Relaxed structures: InGaScAlO6

A uniaxial stress strained InGaScAlO6 along [010]. Positive strain is tensile. Indices refer to the conventional cell of the ordered crystal (Cm). The atoms and the rest of the lattice relaxed, so that the only stress is the imposed one.

InGaScAlO6 (Cm), relaxed in PBEsol (Quantum ESPRESSO):
{"group": "Cm", "cell": {"a": 11.762, "b": 3.101, "c": 6.463, "beta": 106.79}, "sites": [["Al", "2a", 0.3911, 0.5, 0.1873], ["Ga", "2a", 0.148, 0.5, 0.3157], ["In", "2a", 0.3516, 0, 0.6621], ["O", "2a", 0.0295, 0.5, 0.7815], ["O", "2a", 0.1632, 0, 0.5301], ["O", "2a", 0.1699, 0, 0.1479], ["O", "2a", 0.3005, 0.5, 0.8996], ["O", "2a", 0.3366, 0.5, 0.4248], ["O", "2a", 0.472, 0, 0.2184], ["Sc", "2a", 0.1376, 0, 0.8326]]}

InGaScAlO6 (Cm), -1.5% uniaxial strain along [010], relaxed in PBEsol (Quantum ESPRESSO):
{"group": "Cm", "cell": {"a": 11.808, "b": 3.055, "c": 6.478, "beta": 106.65}, "sites": [["Al", "2a", 0.3898, 0.5, 0.1871], ["Ga", "2a", 0.1478, 0.5, 0.316], ["In", "2a", 0.3515, 0, 0.6634], ["O", "2a", 0.0287, 0.5, 0.7824], ["O", "2a", 0.163, 0, 0.5298], ["O", "2a", 0.172, 0, 0.1477], ["O", "2a", 0.3, 0.5, 0.899], ["O", "2a", 0.3371, 0.5, 0.4255], ["O", "2a", 0.4723, 0, 0.2166], ["Sc", "2a", 0.1378, 0, 0.8325]]}

InGaScAlO6 (Cm), +1.5% uniaxial strain along [010], relaxed in PBEsol (Quantum ESPRESSO):
{"group": "Cm", "cell": {"a": 11.712, "b": 3.148, "c": 6.45, "beta": 106.93}, "sites": [["Al", "2a", 0.3924, 0.5, 0.1875], ["Ga", "2a", 0.1481, 0.5, 0.3152], ["In", "2a", 0.3518, 0, 0.6607], ["O", "2a", 0.0303, 0.5, 0.7808], ["O", "2a", 0.1634, 0, 0.5304], ["O", "2a", 0.1677, 0, 0.1481], ["O", "2a", 0.3009, 0.5, 0.9002], ["O", "2a", 0.3362, 0.5, 0.4242], ["O", "2a", 0.4717, 0, 0.2201], ["Sc", "2a", 0.1374, 0, 0.8329]]}

InGaScAlO6 (Cm), +3% uniaxial strain along [010], relaxed in PBEsol (Quantum ESPRESSO):
{"group": "Cm", "cell": {"a": 11.659, "b": 3.194, "c": 6.441, "beta": 107.09}, "sites": [["Al", "2a", 0.3938, 0.5, 0.1877], ["Ga", "2a", 0.1481, 0.5, 0.3147], ["In", "2a", 0.352, 0, 0.6589], ["O", "2a", 0.0313, 0.5, 0.78], ["O", "2a", 0.1637, 0, 0.531], ["O", "2a", 0.1652, 0, 0.1482], ["O", "2a", 0.3014, 0.5, 0.901], ["O", "2a", 0.3357, 0.5, 0.4232], ["O", "2a", 0.4713, 0, 0.222], ["Sc", "2a", 0.1375, 0, 0.8333]]}

InGaScAlO6 (Cm), +3% uniaxial strain along [010], other dimensions held, relaxed in PBEsol (Quantum ESPRESSO):
{"group": "Cm", "cell": {"a": 11.764, "b": 3.194, "c": 6.462, "beta": 106.78}, "sites": [["Al", "2a", 0.3947, 0.5, 0.1877], ["Ga", "2a", 0.1482, 0.5, 0.3155], ["In", "2a", 0.3523, 0, 0.6582], ["O", "2a", 0.0308, 0.5, 0.7772], ["O", "2a", 0.1625, 0, 0.1472], ["O", "2a", 0.1655, 0, 0.533], ["O", "2a", 0.3023, 0.5, 0.9027], ["O", "2a", 0.3348, 0.5, 0.4211], ["O", "2a", 0.472, 0, 0.224], ["Sc", "2a", 0.1369, 0, 0.8333]]}
